Relaxed structures: Y4CTe2

Films of Y4CTe2 were cut with (001) or (110) faces. Each has the bulk's composition, and bare surfaces. Indices refer to the conventional cell of the ordered crystal (C2/m). The in-plane lattice was held at the bulk's, and all atoms relaxed.

Y4CTe2 (C2/m), relaxed in PBEsol:
{"group": "C2/m", "cell": {"a": 11.943, "b": 3.86, "c": 8.129, "beta": 116.45}, "sites": [["C", "2a", 0, 0, 0], ["Te", "4i", 0.1572, 0.5, 0.6786], ["Y", "4i", 0.0621, 0, 0.3291], ["Y", "4i", 0.1419, 0.5, 0.0517]]}

The (001) surface of Y4CTe2 (C2/m), 14.6 Å film, relaxed in r2SCAN:
14
Lattice="6.4086 0.0153 0 -1.204 3.7241 0 0 0 25.0671" pbc="T T F"
Te 5.183 1.676 6.451
Y 2.229 2.777 6.593
Y 0.825 0.267 8.409
C 1.692 2.604 8.85
Y 3.729 1.205 9.269
Y 1.208 2.447 11.248
Te 4.533 3.522 11.194
Y 5.055 1.634 13.819
Te 1.729 0.559 13.873
Y 2.534 2.876 15.799
C 4.57 1.477 16.217
Y 0.233 0.075 16.658
Y 4.033 1.304 18.474
Te 1.079 2.406 18.616

The (001) surface of Y4CTe2 (C2/m), 14.6 Å film, relaxed in PBEsol:
14
Lattice="6.2756 0.0004 0 -1.1875 3.6731 0 0 0 25.0671" pbc="T T F"
Te 5.088 1.645 6.487
Y 2.18 2.733 6.651
Y 0.804 0.26 8.459
C 1.664 2.566 8.895
Y 3.69 1.193 9.303
Te 4.455 3.469 11.223
Y 1.213 2.421 11.296
Te 1.668 0.539 13.844
Y 4.91 1.588 13.771
Y 2.433 2.815 15.764
C 4.459 1.442 16.172
Y 0.231 0.075 16.608
Y 3.943 1.275 18.416
Te 1.035 2.363 18.58

The (110) surface of Y4CTe2 (C2/m), 10.9 Å film, relaxed in r2SCAN:
21
Lattice="6.4086 -0.0108 0 -2.9054 7.4508 0 0 0 22.8621" pbc="T T F"
Te 2.008 2.778 6.44
Y 0.451 0.112 6.499
Y -1.052 2.871 7.617
C 5.168 0.515 7.85
Y 2.012 5.434 8.193
Te -1.223 5.873 8.652
Y 3.046 1.144 9.116
Y 5.994 0.512 10.159
Te 0.989 3.305 10.252
Y 4.278 3.573 11.118
C 3.981 1.116 11.431
Y 0.778 6.11 11.744
Te -2.341 6.389 12.611
Y 1.968 1.72 12.703
Y 4.916 1.088 13.746
Te -0.129 3.821 14.211
Y 3.045 4.249 14.669
C 2.794 1.717 15.012
Y -0.3 6.823 15.245
Y 1.102 2.131 16.363
Te 3.048 6.905 16.423

The (110) surface of Y4CTe2 (C2/m), 10.9 Å film, relaxed in PBEsol:
21
Lattice="6.2756 0.0009 0 -2.8317 7.3618 0 0 0 22.8621" pbc="T T F"
Te 2.05 2.764 6.496
Y 0.522 0.09 6.588
Y -0.965 2.839 7.657
C 5.083 0.51 7.904
Y 2.011 5.374 8.221
Te -1.163 5.78 8.78
Y 2.986 1.145 9.137
Y 5.907 0.51 10.18
Te 0.99 3.281 10.236
Y 4.219 3.546 11.141
C 3.9 1.111 11.431
Y 0.75 6.037 11.721
Te -2.297 6.302 12.626
Y 1.894 1.711 12.682
Y 4.815 1.077 13.725
Te -0.144 3.803 14.082
Y 2.958 4.21 14.642
C 2.717 1.711 14.958
Y -0.342 6.744 15.205
Y 1.003 2.131 16.274
Te 2.919 6.82 16.366
